Relaxed structures: RbI

In RbI, a fraction x of the Rb atoms was replaced by Li. Every composition used one cell of 8 atoms with 4 of these sites, and the atoms and the lattice relaxed.

RbI (Fm-3m), relaxed in rev-vdW-DF2 (CP2K):
{"group": "Fm-3m", "cell": {"a": 7.343}, "sites": [["I", "4b", 0, 0, 0.5], ["Rb", "4a", 0, 0, 0]]}

Rb3LiI4 (Pm-3m), unstable to distortion according to a learned potential, relaxed in rev-vdW-DF2 (CP2K):
{"group": "Pm-3m", "cell": {"a": 7.145}, "sites": [["I", "1b", 0.5, 0.5, 0.5], ["I", "3d", 0, 0, 0.5], ["Li", "1a", 0, 0, 0], ["Rb", "3c", 0, 0.5, 0.5]]}

RbLiI2 (P4/mmm), relaxed in PBEsol (VASP):
{"group": "P4/mmm", "cell": {"a": 4.828, "c": 6.817}, "sites": [["I", "1b", 0, 0, 0.5], ["I", "1c", 0.5, 0.5, 0], ["Li", "1a", 0, 0, 0], ["Rb", "1d", 0.5, 0.5, 0.5]]}

RbLiI2 (P4/mmm), relaxed in rev-vdW-DF2 (CP2K):
{"group": "P4/mmm", "cell": {"a": 4.879, "c": 6.89}, "sites": [["I", "1b", 0, 0, 0.5], ["I", "1c", 0.5, 0.5, 0], ["Li", "1a", 0, 0, 0], ["Rb", "1d", 0.5, 0.5, 0.5]]}

RbLi3I4 (Pm-3m), unstable to distortion according to a learned potential, relaxed in rev-vdW-DF2 (CP2K):
{"group": "Pm-3m", "cell": {"a": 6.556}, "sites": [["I", "1a", 0, 0, 0], ["I", "3c", 0, 0.5, 0.5], ["Li", "3d", 0, 0, 0.5], ["Rb", "1b", 0.5, 0.5, 0.5]]}

LiI (Fm-3m), relaxed in rev-vdW-DF2 (CP2K):
{"group": "Fm-3m", "cell": {"a": 6.009}, "sites": [["I", "4b", 0, 0, 0.5], ["Li", "4a", 0, 0, 0]]}
